Relaxed structures: Rh3Cu3Al2

In Rh3Cu3Al2, every Al atom was replaced by Ni, In or Sn. Each began in the structure of Rh3Cu3Al2, and the atoms and the lattice relaxed within its symmetry.

Rh3Cu3In2 (R-3m), held on the lattice of Rh3Cu3Al2, relaxed in PBE (VASP):
{"group": "R-3m", "cell": {"a": 4.256, "c": 20.874}, "sites": [["Cu", "3b", 0, 0, 0.5], ["Cu", "6c", 0, 0, 0.1238], ["In", "6c", 0, 0, 0.2463], ["Rh", "3a", 0, 0, 0], ["Rh", "6c", 0, 0, 0.3742]]}
